Computed properties of MoPtS4 (P-3m1)

This crystal was built from MoReS4 (P-3m1; itself made from MoS2 by substitution) by replacing Re by Pt.

Method
PBE+D3(BJ): plane-wave DFT (GPAW), gave the structure

Computing times, on virtual CPUs of a shared server
Method | k-points | One run
PBE+D3(BJ) (GPAW) | 13×13×2 | 3.1 min on 8 CPUs
r2SCAN+rVV10 (VASP) | 13×13×2 | not given
One run is the wall time to compute the 12-atom cell from scratch, at fixed geometry with those k-points, plus any analysis of its bands, orbitals and charges, which differs between methods.

The density of states is a broadened average over interpolated bands, and can be 20% or more from the value at the Fermi level itself. The formation energy's elemental references include the S8 molecule.

Structure
Trigonal, P-3m1 (No. 164), with a = 3.237 Å, c = 23.196 Å
S 2d (2/3, 1/3, 0.0623), 2d (2/3, 1/3, 0.1948), 2d (1/3, 2/3, 0.4505), 2d (1/3, 2/3, 0.3169)
Mo 2d (1/3, 2/3, 0.1285)
Pt 2d (2/3, 1/3, 0.3859)

Properties
Method | Formation energy (eV/atom) | Volume per atom (Å³) | Density of states within 0.4 eV of E_F (states/eV per atom)
PBE+D3(BJ) | −0.414 | 17.54 | 0.35

It has no band gap in PBE+D3(BJ), and the states at the Fermi level are mainly S p and Pt d.